Relaxed structures: BaVO3Cl

In BaVO3Cl, one O atom in 24 (2-fold site) was replaced by N, F or S. All runs used one cell of 48 atoms, in which the atoms and the lattice relaxed.

BaVO3Cl (Pnma), relaxed in HISS:
{"group": "Pnma", "cell": {"a": 10.483, "b": 5.242, "c": 7.383}, "sites": [["Ba", "4c", 0.1944, 0.25, 0.1007], ["Cl", "4c", 0.1055, 0.75, 0.9268], ["O", "4c", 0.1358, 0.25, 0.7155], ["O", "8d", 0.0933, 0.5057, 0.409], ["V", "4c", 0.0401, 0.25, 0.5505]]}

N substituting for O (2-fold site) in BaVO3Cl (Pnma), 1 in 24, spin-polarized, relaxed in HSE06:
48
Lattice="-0.0018 5.2659 7.4296 -0.0018 -5.2659 7.4296 10.5772 0 -0.0027" pbc="T T T"
O 6.275 -0.037 0.668
O 9.144 -1.321 2.105
Ba 7.349 1.316 2.966
O 0.993 -0.052 3.088
Cl 4.179 1.316 3.128
V 10.128 -1.322 3.361
V 0.395 1.316 4.073
Cl 6.409 -1.313 4.251
O 9.579 -2.675 4.391
Ba 3.259 -1.309 4.434
O 9.544 0.02 4.376
O 9.544 2.613 4.376
N 1.393 1.316 5.427
O 6.732 -3.949 5.829
O 6.755 1.316 5.839
Ba 8.519 -1.302 6.685
O 4.318 0.034 6.739
O 4.318 2.599 6.739
Ba 8.519 3.935 6.685
O 4.299 -2.669 6.752
Cl 1.13 -1.277 6.822
Cl 1.13 3.91 6.822
V 5.723 -3.949 7.063
V 5.734 1.316 7.064
V 4.852 -1.313 7.785
V 4.852 3.946 7.785
Cl 9.482 -3.949 7.954
Cl 9.453 1.316 7.992
Ba 2.057 -3.949 8.144
O 6.274 -2.596 8.098
O 6.274 -0.034 8.109
O 6.274 2.667 8.109
Ba 2.058 1.316 8.204
O 3.829 -1.303 9.011
O 3.829 3.936 9.011
O 9.142 -1.312 9.535
Ba 7.346 1.316 10.405
O 0.991 -2.581 10.518
O 0.986 -0.031 10.488
O 0.986 2.664 10.488
Cl 4.183 1.316 10.613
V 10.126 -1.311 10.79
V 0.433 1.316 11.523
Cl 6.407 -1.32 11.681
O 9.577 0.042 11.82
Ba 3.257 -1.324 11.864
O 1.435 1.316 12.765
O 4.297 0.036 14.182

N substituting for O (2-fold site) in BaVO3Cl (Pnma), 1 in 24, spin-polarized, relaxed in PBEsol:
48
Lattice="-0.0004 5.239 7.2803 -0.0004 -5.239 7.2803 10.4264 0 -0.0006" pbc="T T T"
O 6.195 -0.046 0.683
O 8.958 -1.303 2.032
Ba 7.271 1.31 2.921
O 0.999 -0.059 3.004
Cl 4.146 1.31 3.047
V 9.975 -1.307 3.294
V 0.404 1.31 4.027
Cl 6.307 -1.303 4.173
O 9.429 -2.668 4.331
Ba 3.202 -1.296 4.317
O 9.39 0.026 4.325
O 9.39 2.593 4.325
N 1.401 1.31 5.382
O 6.707 -3.929 5.687
O 6.737 1.31 5.701
O 4.221 -2.663 6.585
Ba 8.377 -1.289 6.566
Cl 1.098 -1.24 6.633
O 4.246 0.043 6.57
O 4.246 2.577 6.57
Cl 1.098 3.86 6.633
Ba 8.377 3.908 6.566
V 5.659 -3.929 6.919
V 5.674 1.31 6.923
V 4.758 -1.306 7.626
V 4.758 3.925 7.626
Cl 9.377 -3.929 7.782
Cl 9.341 1.31 7.855
Ba 2.041 -3.929 7.984
O 6.195 -2.573 7.963
O 6.195 -0.043 7.977
Ba 2.056 1.31 8.046
O 6.195 2.663 7.977
O 3.689 -1.292 8.846
O 3.689 3.911 8.846
O 8.958 -1.316 9.313
Ba 7.264 1.31 10.22
O 0.999 -2.56 10.285
O 0.996 -0.037 10.258
O 0.996 2.657 10.258
Cl 4.152 1.31 10.403
V 9.974 -1.312 10.575
V 0.445 1.31 11.302
Cl 6.307 -1.316 11.453
Ba 3.202 -1.323 11.597
O 9.429 0.048 11.611
O 1.475 1.31 12.555
O 4.221 0.043 13.866

N substituting for O (2-fold site) in BaVO3Cl (Pnma), 1 in 24, spin-polarized, relaxed in r2SCAN:
48
Lattice="0.0009 5.2756 7.3779 0.0009 -5.2756 7.3779 10.5472 0 0.0012" pbc="T T T"
O 6.256 -0.041 0.688
O 9.061 -1.328 2.095
O 0.989 -0.056 3.04
Ba 7.343 1.319 2.966
Cl 4.183 1.319 3.098
V 10.086 -1.324 3.344
V 0.404 1.319 4.044
Cl 6.381 -1.316 4.235
O 9.557 -2.683 4.388
Ba 3.236 -1.314 4.385
O 9.515 0.023 4.37
O 9.515 2.614 4.37
N 1.431 1.319 5.39
O 6.776 -3.957 5.793
O 6.793 1.319 5.801
O 4.291 -2.677 6.683
Ba 8.48 -1.305 6.659
O 4.308 0.038 6.672
O 4.308 2.6 6.672
Ba 8.48 3.943 6.659
Cl 1.115 -1.276 6.757
Cl 1.115 3.914 6.757
V 5.726 -3.957 7.019
V 5.735 1.319 7.02
V 4.824 -1.316 7.728
V 4.824 3.953 7.728
Cl 9.474 -3.957 7.916
Cl 9.449 1.319 7.948
Ba 2.069 -3.957 8.083
O 6.257 -2.597 8.066
O 6.257 -0.038 8.075
Ba 2.078 1.319 8.14
O 6.257 2.676 8.075
O 3.761 -1.305 8.947
O 3.761 3.942 8.947
O 9.062 -1.31 9.472
O 0.99 -2.581 10.418
O 0.989 -0.034 10.395
Ba 7.351 1.319 10.353
O 0.989 2.672 10.395
Cl 4.197 1.319 10.536
V 10.087 -1.314 10.722
V 0.454 1.319 11.442
Cl 6.381 -1.322 11.613
Ba 3.236 -1.323 11.763
O 9.557 0.045 11.766
O 1.496 1.319 12.677
O 4.292 0.039 14.061

F substituting for O (2-fold site) in BaVO3Cl (Pnma), 1 in 24, spin-polarized, relaxed in HSE06:
48
Lattice="0.015 5.2591 7.4455 0.015 -5.2591 7.4455 10.5585 0 0.0214" pbc="T T T"
O 6.256 -0.034 0.7
O 9.132 -1.357 2.117
Ba 7.31 1.315 3.006
O 0.947 -0.037 3.05
Cl 4.13 1.315 3.234
V 10.144 -1.322 3.351
V 0.361 1.315 4.146
Cl 6.403 -1.332 4.264
O 9.603 -2.666 4.428
O 9.531 0.018 4.401
O 9.531 2.611 4.401
Ba 3.261 -1.361 4.476
F 1.576 1.315 5.42
O 6.721 1.315 5.845
O 6.749 -3.944 5.873
Ba 8.516 -1.333 6.699
Ba 8.516 3.962 6.699
O 4.311 -2.663 6.779
O 4.302 0.033 6.783
O 4.302 2.596 6.783
Cl 1.138 -1.297 6.884
Cl 1.138 3.926 6.884
V 5.728 -3.944 7.099
V 5.722 1.315 7.086
V 4.856 -1.314 7.824
V 4.856 3.944 7.824
Cl 9.477 1.315 7.921
Cl 9.447 -3.944 8.019
O 6.271 -2.596 8.145
O 6.278 -0.036 8.125
O 6.278 2.665 8.125
Ba 2.036 -3.944 8.237
Ba 2.082 1.315 8.252
O 3.841 -1.315 9.056
O 3.841 3.945 9.056
O 9.147 -1.272 9.562
Ba 7.397 1.315 10.407
O 0.962 -2.593 10.496
O 1.022 -0.023 10.487
O 1.022 2.653 10.487
Cl 4.226 1.315 10.617
V 10.159 -1.307 10.797
V 0.466 1.315 11.55
Cl 6.418 -1.297 11.709
Ba 3.276 -1.268 11.922
O 9.618 0.037 11.873
O 1.493 1.315 12.772
O 4.326 0.034 14.224

F substituting for O (2-fold site) in BaVO3Cl (Pnma), 1 in 24, spin-polarized, relaxed in r2SCAN:
48
Lattice="0.0134 5.2704 7.3877 0.0134 -5.2704 7.3877 10.529 0 0.0191" pbc="T T T"
O 6.237 -0.038 0.711
O 9.049 -1.356 2.101
O 0.947 -0.036 3.013
Ba 7.309 1.318 2.995
Cl 4.136 1.318 3.188
V 10.098 -1.322 3.332
V 0.381 1.318 4.12
Cl 6.371 -1.332 4.245
O 9.572 -2.676 4.412
Ba 3.232 -1.363 4.415
O 9.503 0.025 4.391
O 9.503 2.61 4.391
F 1.636 1.318 5.37
O 6.779 -3.953 5.821
O 6.762 1.318 5.802
O 4.293 -2.674 6.703
Ba 8.473 -1.332 6.67
O 4.288 0.038 6.704
O 4.288 2.597 6.704
Ba 8.473 3.967 6.67
Cl 1.119 -1.293 6.81
Cl 1.119 3.929 6.81
V 5.724 -3.953 7.043
V 5.722 1.318 7.035
V 4.822 -1.317 7.755
V 4.822 3.952 7.755
Cl 9.468 1.318 7.878
Cl 9.436 -3.953 7.963
Ba 2.049 -3.953 8.145
O 6.25 -2.597 8.099
O 6.257 -0.04 8.083
O 6.257 2.676 8.083
Ba 2.095 1.318 8.171
O 3.768 -1.315 8.981
O 3.768 3.951 8.981
O 9.062 -1.279 9.489
O 0.96 -2.599 10.401
O 1.019 -0.029 10.388
Ba 7.393 1.318 10.351
O 1.019 2.664 10.388
Cl 4.23 1.318 10.521
V 10.111 -1.313 10.72
V 0.478 1.318 11.458
Cl 6.384 -1.304 11.632
Ba 3.246 -1.272 11.802
O 9.586 0.041 11.8
O 1.542 1.318 12.676
O 4.307 0.039 14.09

F substituting for O (2-fold site) in BaVO3Cl (Pnma), 1 in 24, spin-polarized, relaxed in HISS:
48
Lattice="0.0129 5.2461 7.3777 0.0129 -5.2461 7.3777 10.5019 0 0.0184" pbc="T T T"
O 6.222 -0.03 0.689
O 9.103 -1.35 2.087
O 0.948 -0.036 3.028
Ba 7.274 1.312 2.971
Cl 4.116 1.312 3.19
V 10.099 -1.319 3.312
V 0.353 1.312 4.113
Cl 6.365 -1.327 4.226
O 9.545 -2.656 4.385
Ba 3.236 -1.35 4.436
O 9.481 0.016 4.358
O 9.481 2.607 4.358
F 1.569 1.312 5.381
O 6.687 -3.935 5.805
O 6.666 1.312 5.783
Ba 8.465 -1.328 6.635
Ba 8.465 3.951 6.635
O 4.284 -2.653 6.716
O 4.279 0.029 6.718
O 4.279 2.594 6.718
Cl 1.124 -1.293 6.819
Cl 1.124 3.916 6.819
V 5.681 -3.935 7.02
V 5.677 1.312 7.01
V 4.84 -1.311 7.761
V 4.84 3.934 7.761
Cl 9.397 -3.935 7.945
Cl 9.426 1.312 7.852
O 6.235 -2.593 8.066
O 6.242 -0.031 8.051
O 6.242 2.654 8.051
Ba 2.028 -3.935 8.155
Ba 2.072 1.312 8.175
O 3.837 -1.309 8.981
O 3.837 3.932 8.981
O 9.116 -1.273 9.465
Ba 7.35 1.312 10.31
O 0.961 -2.587 10.405
O 1.011 -0.02 10.396
O 1.011 2.643 10.396
Cl 4.199 1.312 10.522
V 10.112 -1.304 10.689
V 0.444 1.312 11.457
Cl 6.377 -1.296 11.604
Ba 3.249 -1.273 11.813
O 9.558 0.033 11.762
O 1.456 1.312 12.67
O 4.297 0.03 14.094

S substituting for O (2-fold site) in BaVO3Cl (Pnma), 1 in 24, relaxed in HSE06:
48
Lattice="0.0313 5.2492 7.6096 0.0313 -5.2492 7.6096 10.5678 0 0.0445" pbc="T T T"
O 6.279 -0.039 0.701
O 9.077 -1.405 2.216
O 0.895 -0.032 2.955
Ba 7.302 1.312 3.032
Cl 4.191 1.312 3.182
V 10.103 -1.338 3.433
V 0.365 1.312 3.978
Cl 6.428 -1.311 4.395
O 9.548 0.036 4.431
O 9.548 2.589 4.431
O 9.581 -2.656 4.54
Ba 3.299 -1.315 4.63
S 1.689 1.312 5.525
O 6.737 -3.937 6.022
O 6.809 1.312 6.04
Ba 8.558 -1.294 6.868
O 4.377 0.033 6.946
O 4.377 2.592 6.946
Ba 8.558 3.919 6.868
O 4.327 -2.655 6.974
Cl 1.149 -1.328 7.173
Cl 1.149 3.952 7.173
V 5.746 -3.937 7.269
V 5.787 1.312 7.266
V 4.9 -1.302 8.012
V 4.9 3.927 8.012
Cl 9.427 -3.937 8.206
Cl 9.515 1.312 8.186
O 6.31 -2.585 8.311
O 6.327 -0.029 8.326
O 6.327 2.654 8.326
Ba 2.09 -3.937 8.36
Ba 2.131 1.312 8.619
O 3.896 -1.259 9.253
O 3.896 3.883 9.253
O 9.108 -1.219 9.826
O 0.927 -2.593 10.565
Ba 7.393 1.312 10.647
O 1.023 -0.029 10.772
O 1.023 2.654 10.772
V 10.134 -1.287 11.043
Cl 4.245 1.312 10.963
V 0.457 1.312 11.832
Cl 6.459 -1.314 12.005
O 9.612 0.032 12.15
Ba 3.33 -1.309 12.239
O 1.462 1.312 13.068
O 4.359 0.03 14.584

S substituting for O (2-fold site) in BaVO3Cl (Pnma), 1 in 24, relaxed in PBEsol:
48
Lattice="0.0353 5.2374 7.4279 0.0353 -5.2374 7.4279 10.4032 0 0.0497" pbc="T T T"
O 6.197 -0.049 0.712
O 8.88 -1.403 2.13
O 0.902 -0.053 2.853
Ba 7.193 1.309 3.004
Cl 4.127 1.309 3.089
V 9.933 -1.334 3.355
V 0.364 1.309 3.873
Cl 6.31 -1.307 4.315
O 9.379 0.038 4.36
O 9.379 2.58 4.36
O 9.418 -2.659 4.467
Ba 3.218 -1.314 4.471
S 1.706 1.309 5.414
O 6.702 -3.928 5.843
O 6.773 1.309 5.861
Ba 8.419 -1.286 6.738
Ba 8.419 3.905 6.738
O 4.245 -2.656 6.783
O 4.291 0.044 6.757
O 4.291 2.574 6.757
Cl 1.133 -1.307 6.97
Cl 1.133 3.926 6.97
V 5.682 -3.928 7.097
V 5.72 1.309 7.093
V 4.804 -1.299 7.821
V 4.804 3.917 7.821
Cl 9.304 -3.928 8.036
Cl 9.406 1.309 8.016
Ba 2.064 -3.928 8.123
O 6.233 -2.57 8.14
O 6.248 -0.037 8.156
O 6.248 2.656 8.156
Ba 2.145 1.309 8.412
O 3.772 -1.248 9.072
O 3.772 3.867 9.072
O 8.915 -1.216 9.557
O 0.937 -2.565 10.281
Ba 7.306 1.309 10.437
O 1.041 -0.034 10.502
O 1.041 2.653 10.502
Cl 4.218 1.309 10.71
V 9.968 -1.285 10.783
V 0.479 1.309 11.564
Cl 6.346 -1.312 11.743
Ba 3.253 -1.304 11.899
O 9.453 0.04 11.895
O 1.516 1.309 12.805
O 4.28 0.038 14.211

S substituting for O (2-fold site) in BaVO3Cl (Pnma), 1 in 24, relaxed in r2SCAN:
48
Lattice="0.033 5.2696 7.5306 0.033 -5.2696 7.5306 10.5329 0 0.0466" pbc="T T T"
O 6.259 -0.044 0.716
O 9.002 -1.412 2.183
O 0.895 -0.045 2.904
Ba 7.286 1.317 3.038
Cl 4.183 1.317 3.132
V 10.057 -1.343 3.402
V 0.364 1.317 3.926
Cl 6.392 -1.317 4.372
O 9.506 0.036 4.406
O 9.506 2.599 4.406
O 9.551 -2.672 4.516
Ba 3.261 -1.332 4.541
S 1.708 1.317 5.467
O 6.774 -3.952 5.954
O 6.837 1.317 5.969
Ba 8.518 -1.299 6.821
Ba 8.518 3.933 6.821
O 4.315 -2.668 6.88
O 4.358 0.038 6.857
O 4.358 2.597 6.857
Cl 1.139 -1.33 7.08
Cl 1.139 3.965 7.08
V 5.747 -3.952 7.198
V 5.782 1.317 7.194
V 4.869 -1.308 7.926
V 4.869 3.942 7.926
Cl 9.413 -3.952 8.145
Cl 9.509 1.317 8.121
Ba 2.098 -3.952 8.247
O 6.292 -2.591 8.247
O 6.307 -0.033 8.261
O 6.307 2.668 8.261
Ba 2.159 1.317 8.518
O 3.831 -1.262 9.167
O 3.831 3.897 9.167
O 9.035 -1.222 9.714
O 0.928 -2.589 10.435
O 1.034 -0.031 10.649
Ba 7.394 1.317 10.569
O 1.034 2.666 10.649
Cl 4.264 1.317 10.84
V 10.09 -1.292 10.932
V 0.479 1.317 11.713
Cl 6.425 -1.318 11.902
O 9.584 0.037 12.047
Ba 3.294 -1.303 12.071
O 1.521 1.317 12.947
O 4.348 0.034 14.411

S substituting for O (2-fold site) in BaVO3Cl (Pnma), 1 in 24, relaxed in HISS:
48
Lattice="0.0312 5.2365 7.5385 0.0312 -5.2365 7.5385 10.5049 0 0.0442" pbc="T T T"
O 6.241 -0.035 0.694
O 9.043 -1.4 2.184
O 0.892 -0.029 2.928
Ba 7.26 1.309 3.005
Cl 4.165 1.309 3.151
V 10.056 -1.334 3.39
V 0.353 1.309 3.95
Cl 6.388 -1.309 4.36
O 9.492 0.03 4.39
O 9.492 2.588 4.39
O 9.521 -2.646 4.497
Ba 3.271 -1.314 4.588
S 1.667 1.309 5.477
O 6.678 -3.927 5.956
O 6.744 1.309 5.968
Ba 8.508 -1.291 6.799
Ba 8.508 3.909 6.799
O 4.302 -2.643 6.908
O 4.346 0.029 6.882
O 4.346 2.589 6.882
Cl 1.145 -1.323 7.105
Cl 1.145 3.941 7.105
V 5.699 -3.927 7.19
V 5.736 1.309 7.184
V 4.884 -1.299 7.947
V 4.884 3.917 7.947
Cl 9.377 -3.927 8.132
Cl 9.465 1.309 8.115
O 6.272 -2.583 8.233
O 6.289 -0.025 8.244
O 6.289 2.643 8.244
Ba 2.079 -3.927 8.283
Ba 2.128 1.309 8.543
O 3.893 -1.257 9.178
O 3.893 3.875 9.178
O 9.074 -1.218 9.722
O 0.923 -2.59 10.467
Ba 7.352 1.309 10.547
O 1.018 -0.025 10.676
O 1.018 2.643 10.676
V 10.087 -1.285 10.928
Cl 4.226 1.309 10.863
V 0.438 1.309 11.736
Cl 6.419 -1.309 11.898
O 9.552 0.028 12.035
Ba 3.302 -1.304 12.126
O 1.428 1.309 12.963
O 4.333 0.025 14.446
